Computed properties of LaY4ScO9 (Cm)

This crystal was built from LaY4LuO9 (Cm; itself made from Y2O3 by substitution) by replacing Lu by Sc.

Method
Structure relaxed by r2SCAN in the program VASP. Also run on that structure: the hybrid HSE06 (VASP). Relaxed separately: PBEsol (VASP).

Computing times, on virtual CPUs of a shared Intel Xeon server
Method | k-points | One run
r2SCAN (VASP) | 7×7×3 | not given
r2SCAN (GPAW) | 7×7×3 | 2.1 h on 8 CPUs
PBEsol (VASP) | 7×7×3 | not given
SCAN (VASP) | 7×7×3 | not given
TASK (VASP) | 7×7×3 | not given
ωB97X (VASP) | 4×4×2 | not given
HSE06 (VASP) | 4×4×2 | not given
One run is the wall time to compute the 15-atom cell from scratch, at fixed geometry with those k-points, plus any analysis of its bands, orbitals and charges, which differs between methods.

Structure
The crystal is monoclinic (Cm). Its primitive cell in extended XYZ format, in Å:
15
Lattice="0 -3.4949 0 -6.9454 1.7475 -0.1019 1.3887 0 -8.5011" pbc="T T T"
O -1.509 0 -2.463
O -4.31 -1.747 -0.259
O -3.705 -1.747 -3.11
O -6.185 0 -3.163
O 0.45 -1.747 -5.638
O -5.29 0 -8.417
O -0.956 0 -8.446
O -2.038 0 -5.346
O -4.176 -1.747 -6.094
Y -1.253 -1.747 -4.17
Y -4.387 0 -4.46
Y 0.685 0 -6.932
Y -3.035 0 -7.386
La -6.178 -1.747 -1.677
Sc -2.568 -1.747 -1.265

Stability
At 0 K, the machine-learned potential SevenNet-0 finds it unstable against strain.

Properties
Property | Method and value
Band gap (eV) | r2SCAN gives 4.22, HSE06 gives 5.29, PBEsol gives 3.67
Formation energy (eV/atom) | r2SCAN gives −3.810, PBEsol gives −3.582
Volume per atom (Å³) | r2SCAN gives 13.79, PBEsol gives 13.49
Harmonic-mean electron mass (m_e) | r2SCAN gives 1.263, PBEsol gives 1.176

In r2SCAN the gap is indirect; the valence edge is mainly O p. ωB97X typically makes a semiconductor's gap 4.2 eV too wide. The hybrid ωB97X in the program VASP disagrees on the band gap, giving 10.57 eV.